Crystal record: ZrPbSi2Ge4 (Pm)

This crystal was derived from SnSiGe2 (Cm; itself made from SiGe by substitution) by making a 2 + 2 superlattice of Sn and Pb (100) planes ({111} on the underlying cubic axes), then replacing Sn by Zr.

How was it computed?
GPAW relaxed the cell in PBE, with GPAW's PBE PAW data sets, plane waves to 550 eV, Gaussian smearing of 0.1 eV. That geometry also served for r2SCAN (VASP). A copy was also relaxed with the machine-learned potential SevenNet-l3i5.

Computing times, on virtual CPUs of a shared server
Method | k-points | One run
PBE (GPAW) | 7×4×2 | 2.9 min on 8 CPUs
r2SCAN (VASP) | 7×4×2 | not given
SevenNet-l3i5 | n/a | 1 s on 1 CPU
One run is the wall time to compute the 16-atom cell from scratch, at fixed geometry with those k-points, plus any analysis of its bands, orbitals and charges, which differs between methods.

An atom moved by 2.2 Å as the cell relaxed, so its bonds may not be those that it was built with. The density of states is a broadened average over interpolated bands, and can be 20% or more from the value at the Fermi level itself.

Where are the atoms?
The crystal is monoclinic (Pm). Its primitive cell in POSCAR format:
ZrPbSi2Ge4
1.0
0 -3.9659 0
-7.0748 0 0.2528
-1.8292 0 -13.0071
Si Ge Pb Zr
4 8 2 2
Direct
0.5 0.8179 0.4611
0 0.0392 0.017
0 0.9226 0.7779
0.5 0.6477 0.1938
0 0.8738 0.596
0.5 0.8338 0.0252
0.5 0.2989 0.4718
0 0.1598 0.1884
0 0.2374 0.8392
0.5 0.9544 0.2677
0.5 0.7471 0.839
0 0.4834 0.2689
0.5 0.3852 0.9769
0.5 0.4661 0.6872
0 0.5512 0.4832
0 0.0817 0.4067

What is known of its stability?
At 0 K, SevenNet-l3i5 finds no imaginary vibration in a supercell of 32 atoms. In PBE it is unstable against its elements.

What does the calculation predict?
Property | Method and value
Formation energy (eV/atom) | PBE gives 0.066, SevenNet-l3i5 gives 0.042
Volume per atom (Å³) | PBE gives 22.92, SevenNet-l3i5 gives 23.17
Bulk modulus (GPa) | SevenNet-l3i5 gives 52
Density of states within 0.4 eV of E_F (states/eV per atom) | PBE gives 0.40, r2SCAN gives 0.36

It has no band gap in PBE, and the states at the Fermi level are mainly Zr d and Ge p.